Crystal record: WMoAl10 (R-3)

This crystal was modelled from NbMoAl10 (R-3; itself made from MoAl5 by substitution) by replacing Nb by W.

Method
Our DFT code relaxed the cell in PBE, with our DFT code's soft PAW datasets, plane waves to 420 eV, Gaussian smearing of 0.1 eV. A copy was also relaxed with the machine-learned potential MACE-MPA-0.

Computing times, on virtual CPUs of a shared Intel Xeon (Granite Rapids) server
Method | k-points | One run
PBE (our DFT code) | 8×8×8 | 83 s on 1 CPU
r2SCAN (VASP) | 8×8×8 | not given
MACE-MPA-0 | n/a | under 1 s on 1 CPU
One run is the wall time to compute the 12-atom cell from scratch, at fixed geometry with those k-points, plus any analysis of its bands, orbitals and charges, which differs between methods.

The density of states is a broadened average over interpolated bands, and can be 20% or more from the value at the Fermi level itself.

Structure
Trigonal, R-3 (No. 148, hexagonal axes), with a = 4.949 Å, c = 26.310 Å
Al 6c (0, 0, 0.3309), 18f (0.0117, 0.3331, 0.0835), 6c (0, 0, 0.1692)
W 3a (0, 0, 0)
Mo 3b (0, 0, 1/2)

Properties
Property | Method and value
Formation energy (eV/atom) | PBE gives −0.193, MACE-MPA-0 gives −0.205
Volume per atom (Å³) | PBE gives 15.50, MACE-MPA-0 gives 15.12
Bulk modulus (GPa) | MACE-MPA-0 gives 144
Density of states within 0.4 eV of E_F (states/eV per atom) | PBE gives 0.26

It has no band gap in PBE, and the states at the Fermi level are mainly Al p and Mo d.

Stability
At 0 K, MACE-MPA-0 finds no imaginary vibration in a supercell of 48 atoms.